Relaxed structures: Na3Li2ReO6

In Na3Li2ReO6, one Na atom in 9 (site 3 of 3) was replaced by Hg or Pb. All runs used one cell of 36 atoms, in which the atoms and the lattice relaxed.

Pb substituting for Na (site 3 of 3) in Na3Li2ReO6 (C2), 1 in 9, spin-polarized, relaxed in PBEsol (VASP):
36
Lattice="0.6223 -4.7486 5.1071 0.6223 4.7486 5.1071 -7.5987 0 5.4508" pbc="T T T"
Re -0.111 0.026 0.126
O -2.837 -1.4 4.093
O -2.965 1.272 4.067
O -0.563 0.073 4.162
Re -2.118 -0.053 5.222
Li -4.67 1.42 5.172
Na -2.118 3.079 5.222
Li 0.434 1.42 5.272
Na -4.876 -1.588 5.38
O -1.07 -4.701 6.307
O -3.673 0.073 6.281
O -1.399 -1.4 6.35
O -1.271 1.272 6.376
O -6.894 -1.332 6.639
O -6.914 1.34 6.75
Li -2.809 -4.684 7.577
Na -0.502 -3.04 7.786
Na -3.185 -1.707 7.796
Na -3.112 1.708 7.765
Na -0.429 3.042 7.755
Na -5.917 -3.048 7.947
Li -5.917 0.032 7.947
Li -0.805 0.064 7.973
O -4.921 1.34 9.145
O 0.451 -1.371 9.179
O -2.544 0.048 9.243
O 0.325 1.298 9.174
O -4.941 -1.332 9.255
O -5.494 -4.594 9.609
Re -4.125 0.026 10.317
Li -1.496 1.539 10.329
Na -6.959 -1.588 10.514
O -5.719 0.154 11.392
O -3.442 -1.371 11.479
O -3.317 1.298 11.483
Pb -5.295 -1.56 13.054
